Relaxed structures: PtBi

Films of PtBi with (11-20) faces were cut to different thicknesses. Each has the bulk's composition, and bare surfaces. The in-plane lattice was held at the bulk's, and all atoms relaxed.

The (11-20) surface of PtBi (P63/mmc), 4.4 Å film, relaxed in PBEsol:
8
Lattice="5.4833 0 0 0 7.5577 0 0 0 15.1817" pbc="T T F"
Bi 4.113 1.889 6.232
Bi 1.371 5.669 6.232
Pt 0 0 7.592
Pt 2.742 0 7.592
Pt 0 3.779 7.59
Pt 2.742 3.779 7.59
Bi 1.371 1.89 8.949
Bi 4.113 5.668 8.949

The (11-20) surface of PtBi (P63/mmc), 6.5 Å film, relaxed in PBEsol:
12
Lattice="5.4833 0 0 0 7.5577 0 0 0 17.3634" pbc="T T F"
Bi 4.113 1.332 6.498
Bi 1.371 6.226 6.498
Pt 0 3.779 6.724
Pt 2.742 3.779 6.724
Pt 0 0 8.682
Pt 2.742 0 8.682
Bi 1.371 2.442 8.682
Bi 4.113 5.116 8.682
Pt 0 3.779 10.639
Pt 2.742 3.779 10.639
Bi 4.113 1.332 10.865
Bi 1.371 6.226 10.865

The (11-20) surface of PtBi (P63/mmc), 8.7 Å film, relaxed in PBEsol:
16
Lattice="5.4833 0 0 0 7.5577 0 0 0 19.5452" pbc="T T F"
Bi 4.113 1.396 6.455
Bi 1.371 6.162 6.455
Pt 0 3.779 6.846
Pt 2.742 3.779 6.846
Pt 0 0 8.525
Pt 2.742 0 8.525
Bi 1.371 2.472 8.805
Bi 4.113 5.086 8.805
Bi 4.113 1.307 10.74
Bi 1.371 6.251 10.74
Pt 0 3.779 11.02
Pt 2.742 3.779 11.02
Pt 0 0 12.699
Pt 2.742 0 12.699
Bi 1.371 2.383 13.09
Bi 4.113 5.175 13.09
